Relaxed structures: Sr2CuGa

In Sr2CuGa, every Cu atom was replaced by Zn, Ag or Au. Each began in the structure of Sr2CuGa, and the atoms and the lattice relaxed within its symmetry.

Sr2CuGa (R3m), relaxed in PBEsol (GPAW):
{"group": "R3m", "cell": {"a": 4.355, "c": 23.52}, "sites": [["Cu", "3a", 0, 0, 0.4182], ["Ga", "3a", 0, 0, 0.7516], ["Sr", "3a", 0, 0, 0.1704], ["Sr", "3a", 0, 0, 0.9997]]}

Sr2ZnGa (R3m), relaxed in PBEsol (GPAW):
{"group": "R3m", "cell": {"a": 4.439, "c": 23.621}, "sites": [["Ga", "3a", 0, 0, 0.2481], ["Sr", "3a", 0, 0, 0.0023], ["Sr", "3a", 0, 0, 0.8278], ["Zn", "3a", 0, 0, 0.5819]]}

Sr2AgGa (R3m), relaxed in PBEsol (GPAW):
{"group": "R3m", "cell": {"a": 4.569, "c": 22.836}, "sites": [["Ag", "3a", 0, 0, 0.582], ["Ga", "3a", 0, 0, 0.2483], ["Sr", "3a", 0, 0, 0.0011], ["Sr", "3a", 0, 0, 0.8288]]}

Sr2AuGa (R3m), relaxed in PBEsol (GPAW):
{"group": "R3m", "cell": {"a": 4.555, "c": 22.702}, "sites": [["Au", "3a", 0, 0, 0.4181], ["Ga", "3a", 0, 0, 0.7517], ["Sr", "3a", 0, 0, 0.0001], ["Sr", "3a", 0, 0, 0.17]]}

Sr2AgGa (R3m), held on the lattice of Sr2CuGa, relaxed in r2SCAN (VASP):
{"group": "R3m", "cell": {"a": 4.379, "c": 24.293}, "sites": [["Ag", "3a", 0, 0, 0.4182], ["Ga", "3a", 0, 0, 0.7517], ["Sr", "3a", 0, 0, 0.1724], ["Sr", "3a", 0, 0, 0.9976]]}

Sr2AgGa (R3m), held on the lattice of Sr2CuGa, relaxed in PBEsol (GPAW):
{"group": "R3m", "cell": {"a": 4.355, "c": 23.526}, "sites": [["Ag", "3a", 0, 0, 0.4183], ["Ga", "3a", 0, 0, 0.7515], ["Sr", "3a", 0, 0, 0.1738], ["Sr", "3a", 0, 0, 0.9963]]}
